Relaxed structures: ZrC

In ZrC, every C atom was replaced by B or N. Each began in the structure of ZrC, and the atoms and the lattice relaxed within its symmetry.

ZrC (Fm-3m), relaxed in TPSS (VASP):
{"group": "Fm-3m", "cell": {"a": 4.709}, "sites": [["C", "4b", 0, 0, 0.5], ["Zr", "4a", 0, 0, 0]]}

ZrB (Fm-3m), relaxed in PBEsol (VASP):
{"group": "Fm-3m", "cell": {"a": 4.864}, "sites": [["B", "4b", 0, 0, 0.5], ["Zr", "4a", 0, 0, 0]]}

ZrB (Fm-3m), relaxed in LDA (GPAW):
{"group": "Fm-3m", "cell": {"a": 4.825}, "sites": [["B", "4b", 0, 0, 0.5], ["Zr", "4a", 0, 0, 0]]}

ZrB (Fm-3m), relaxed in TPSS (VASP):
{"group": "Fm-3m", "cell": {"a": 4.897}, "sites": [["B", "4b", 0, 0, 0.5], ["Zr", "4a", 0, 0, 0]]}

ZrB (Fm-3m), held on the lattice of ZrC, relaxed in PBEsol (VASP):
{"group": "Fm-3m", "cell": {"a": 4.672}, "sites": [["B", "4b", 0, 0, 0.5], ["Zr", "4a", 0, 0, 0]]}

ZrB (Fm-3m), held on the lattice of ZrC, relaxed in LDA (GPAW):
{"group": "Fm-3m", "cell": {"a": 4.632}, "sites": [["B", "4b", 0, 0, 0.5], ["Zr", "4a", 0, 0, 0]]}

ZrB (Fm-3m), held on the lattice of ZrC, relaxed in TPSS (VASP):
{"group": "Fm-3m", "cell": {"a": 4.709}, "sites": [["B", "4b", 0, 0, 0.5], ["Zr", "4a", 0, 0, 0]]}
